Relaxed structures: CoNiTe2

Hydrostatic pressure was applied to CoNiTe2. The atoms and the lattice relaxed at each pressure.

CoNiTe2 (P-3m1), at 5 GPa, relaxed in PBE (VASP):
{"group": "P-3m1", "cell": {"a": 3.92, "c": 5.208}, "sites": [["Co", "1b", 0, 0, 0.5], ["Ni", "1a", 0, 0, 0], ["Te", "2d", "1/3", "2/3", 0.2602]]}

CoNiTe2 (P-3m1), at 10 GPa, relaxed in PBE (VASP):
{"group": "P-3m1", "cell": {"a": 3.876, "c": 5.142}, "sites": [["Co", "1b", 0, 0, 0.5], ["Ni", "1a", 0, 0, 0], ["Te", "2d", "1/3", "2/3", 0.2596]]}

CoNiTe2 (P-3m1), at 20 GPa, relaxed in PBE (VASP) (doubtful):
{"group": "P-3m1", "cell": {"a": 3.805, "c": 5.038}, "sites": [["Co", "1b", 0, 0, 0.5], ["Ni", "1a", 0, 0, 0], ["Te", "2d", "1/3", "2/3", 0.2587]]}

CoNiTe2 (P-3m1), at 20 GPa, relaxed in r2SCAN (VASP):
{"group": "P-3m1", "cell": {"a": 3.773, "c": 5.059}, "sites": [["Co", "1b", 0, 0, 0.5], ["Ni", "1a", 0, 0, 0], ["Te", "2d", "1/3", "2/3", 0.2587]]}
